Crystal record: CdHg5S2Se2Te2 (C2)

This crystal was modelled from Zn3SSeTe (Imm2; itself made from ZnS by substitution) by replacing Zn by Cd, then replacing 83.3% of the Cd by Hg in an ordered pattern.

The geometry is from r2SCAN (VASP, 450 eV cutoff) under symmetry constraints. Single-point runs followed with the hybrid PBE0 (VASP). Values from PBEsol (VASP) follow a separate relaxation.

Computing times, on virtual CPUs of a shared Intel Xeon server
Method | k-points | One run
r2SCAN (VASP) | 4×4×4 | not given
r2SCAN (GPAW) | 4×4×4 | 7.4 min on 8 CPUs
PBEsol (VASP) | 4×4×4 | not given
MS2 (VASP) | 4×4×4 | not given
PBE0 (VASP) | 2×2×2 | not given
One run is the wall time to compute the 12-atom cell from scratch, at fixed geometry with those k-points, plus any analysis of its bands, orbitals and charges, which differs between methods.

Spin-orbit coupling is left out of the properties listed below, though the crystal holds Hg and Te. The formation energy's elemental references include the S8 molecule.

The crystal is monoclinic (C2). Its primitive cell in fractional coordinates:
a, b, c = 6.247, 6.248, 9.795 Å; α, β, γ = 89.99°, 108.6°, 90.04°
S 0.996 0.2514 0.4902
S 0.4942 0.7486 0.4902
Hg 0.0083 0 0.0166
Hg 0.5071 0.5 0.0143
Hg 0.671 0 0.342
Hg 0.8208 0.5 0.6416
Hg 0.3199 0 0.6399
Cd 0.1729 0.5 0.3458
Se 0.339 0.2526 0.1815
Se 0.8424 0.7474 0.1815
Te 0.6642 0.2488 0.8282
Te 0.164 0.7512 0.8282

Cd has 2 S at 2.57 and 2 Se at 2.67 Å.

Band gap (eV): r2SCAN gives 0.00, PBE0 gives 0.59, PBEsol gives 0.00
Formation energy (eV/atom): r2SCAN gives −0.280, PBEsol gives −0.219
Volume per atom (Å³): r2SCAN gives 30.20, PBEsol gives 29.44

It has no band gap in r2SCAN. In GPAW, r2SCAN gives a formation energy of −0.321 eV/atom.

At 0 K, the machine-learned potential PET-OMat-S finds no imaginary vibration in a supercell of 48 atoms. Its r2SCAN energy of mixing from Cd3SSeTe and Hg3SSeTe in the Imm2 structure is −8 meV/atom.